Relaxed structures: TiZr2Zn3

In TiZr2Zn3, a fraction x of the Ti atoms was replaced by Nb. Every composition used one cell of 12 atoms with 2 of these sites, and the atoms and the lattice relaxed.

TiNbZr4Zn6 (I4/mmm), relaxed in PBEsol:
{"group": "I4/mmm", "cell": {"a": 4.635, "c": 18.973}, "sites": [["Nb", "2a", 0, 0, 0], ["Ti", "2b", 0, 0, 0.5], ["Zn", "4d", 0, 0.5, 0.25], ["Zn", "8g", 0, 0.5, 0.0752], ["Zr", "4e", 0, 0, 0.1632], ["Zr", "4e", 0, 0, 0.3369]]}

TiNbZr4Zn6 (I4/mmm), relaxed in r2SCAN+rVV10:
{"group": "I4/mmm", "cell": {"a": 4.662, "c": 19.053}, "sites": [["Nb", "2a", 0, 0, 0], ["Ti", "2b", 0, 0, 0.5], ["Zn", "4d", 0, 0.5, 0.25], ["Zn", "8g", 0, 0.5, 0.0751], ["Zr", "4e", 0, 0, 0.1631], ["Zr", "4e", 0, 0, 0.3371]]}

TiNbZr4Zn6 (I4/mmm), relaxed in HSE06:
{"group": "I4/mmm", "cell": {"a": 4.721, "c": 18.937}, "sites": [["Nb", "2a", 0, 0, 0], ["Ti", "2b", 0, 0, 0.5], ["Zn", "4d", 0, 0.5, 0.25], ["Zn", "8g", 0, 0.5, 0.0757], ["Zr", "4e", 0, 0, 0.1625], ["Zr", "4e", 0, 0, 0.3373]]}

NbZr2Zn3 (P4/mmm), relaxed in PBEsol:
{"group": "P4/mmm", "cell": {"a": 3.466, "c": 8.515}, "sites": [["Nb", "1a", 0, 0, 0], ["Zn", "1d", 0.5, 0.5, 0.5], ["Zn", "2h", 0.5, 0.5, 0.1523], ["Zr", "2g", 0, 0, 0.3225]]}

NbZr2Zn3 (P4/mmm), relaxed in HSE06:
{"group": "P4/mmm", "cell": {"a": 3.385, "c": 9.248}, "sites": [["Nb", "1a", 0, 0, 0], ["Zn", "1d", 0.5, 0.5, 0.5], ["Zn", "2h", 0.5, 0.5, 0.1529], ["Zr", "2g", 0, 0, 0.3242]]}
